BaSrMg5Cu5 (Pmmm)

BaSrMg5Cu5 was derived from Sr2Mg5Ag5 (Pmmm) by replacing 50% of the Sr by Ba in an ordered pattern, then replacing Ag by Cu.

Method
r2SCAN: meta-GGA DFT (VASP), gave the structure
PBEsol: plane-wave DFT (VASP), relaxed for itself
PET-OMat-S: machine-learned potential, relaxed for itself

Computing times, on virtual CPUs of a shared Intel Xeon server
Method | k-points | One run
r2SCAN (VASP) | 7×6×3 | not given
r2SCAN (GPAW) | 7×6×3 | 3.7 min on 8 CPUs
PBEsol (VASP) | 7×6×3 | not given
PET-OMat-S | n/a | under 1 s on 1 CPU
One run is the wall time to compute the 12-atom cell from scratch, at fixed geometry with those k-points, plus any analysis of its bands, orbitals and charges, which differs between methods.

The density of states is a broadened average over interpolated bands, and can be 20% or more from the value at the Fermi level itself.

Structure
data_BaSrMg5Cu5
_symmetry_space_group_name_H-M 'Pmmm'
_symmetry_Int_Tables_number 47
_cell_length_a 4.304
_cell_length_b 6.039
_cell_length_c 9.884
_cell_angle_alpha 90
_cell_angle_beta 90
_cell_angle_gamma 90
loop_
_atom_site_label
_atom_site_fract_x
_atom_site_fract_y
_atom_site_fract_z
Mg1 0.5 0 0.5
Mg2 0.5 0.2583 0.241
Ba1 0 0 0
Sr1 0 0.5 0.5
Cu1 0.5 0.5 0
Cu2 0 0 0.3386
Cu3 0 0.5 0.132

Properties
Method | Formation energy (eV/atom) | Volume per atom (Å³) | Bulk modulus (GPa) | Density of states within 0.4 eV of E_F (states/eV per atom)
r2SCAN | −0.020 | 21.41 | n/a | 0.49
PBEsol | −0.028 | 20.89 | n/a | 0.51
PET-OMat-S | −0.068 | 21.67 | 42 | n/a

It has no band gap in r2SCAN.

Stability
At 0 K, PET-OMat-S finds no imaginary vibration in a supercell of 48 atoms.